Crystal record: Cd4MgZnSe5Te (Cm)

This crystal was built from Cd4Zn2Se5Te (Cm; itself made from CdSe by substitution) by replacing 50% of the Zn by Mg in an ordered pattern.

Method
The geometry is from HSE06 (our DFT code, 420 eV cutoff) under symmetry constraints. Values from r2SCAN (our DFT code) and the machine-learned potential PET-OMat-S follow a separate relaxation.

Computing times, on virtual CPUs of a shared AMD EPYC server
Method | k-points | One run
HSE06 (our DFT code) | 4×4×2 | 2 min on 2 CPUs
r2SCAN (our DFT code) | 6×6×3 | 2 min on 2 CPUs
r2SCAN-L (VASP) | 6×6×3 | not given
GLLB-SC (GPAW) | 6×6×3 | not given
RS-DDH (VASP) | 3×3×2 | not given
PET-OMat-S | n/a | under 1 s on 1 CPU
One run is the wall time to compute the 12-atom cell from scratch, at fixed geometry with those k-points, plus any analysis of its bands, orbitals and charges, which differs between methods. One run of RS-DDH (VASP) leaves out the run for its permittivity. Semilocal runs correct the energies, forces and stresses of HSE06 (our DFT code) for a coarse k-mesh, and a single run's time leaves them out.

Spin-orbit coupling is left out of the properties listed below, though the crystal holds Te. The HSE06 k-mesh is coarse, which can put its gap about 0.05 eV off.

Properties
Property | Method and value
Band gap (eV) | HSE06 gives 1.65, r2SCAN gives 1.23
Formation energy (eV/atom) | HSE06 gives −0.830, r2SCAN gives −0.824, PET-OMat-S gives −0.682
Volume per atom (Å³) | HSE06 gives 28.61, r2SCAN gives 28.43, PET-OMat-S gives 29.41
Bulk modulus (GPa) | PET-OMat-S gives 44

In HSE06 the gap is direct. LDA in the program Quantum ESPRESSO disagrees on the band gap, giving 0.45 eV. PBEsol in our DFT code disagrees on the band gap, giving 0.66 eV.

Stability
At 0 K, HSE06 finds no imaginary vibration at the zone centre. Its HSE06 energy of mixing from Cd4Zn2Se5Te and Cd4Mg2Se5Te in the Cm structure is +9 meV/atom.

Structure
The crystal is monoclinic (Cm). Its primitive cell in POSCAR format:
Cd4MgZnSe5Te
1.0
0 -4.3171 0
-8.0092 2.1585 0.016
2.7463 0 -9.9344
Mg Zn Se Cd Te
1 1 5 4 1
Direct
0.3878 0.7756 0.2633
0.774 0.5481 0.5614
0.8427 0.6854 0.8083
0.2371 0.4742 0.0977
0.5137 0.0275 0.1515
0.1895 0.379 0.4957
0.5704 0.1408 0.7667
0.7226 0.4451 0.9445
0.4419 0.8839 0.8838
0.1138 0.2277 0.2293
0.0613 0.1225 0.6146
0.8968 0.7936 0.4315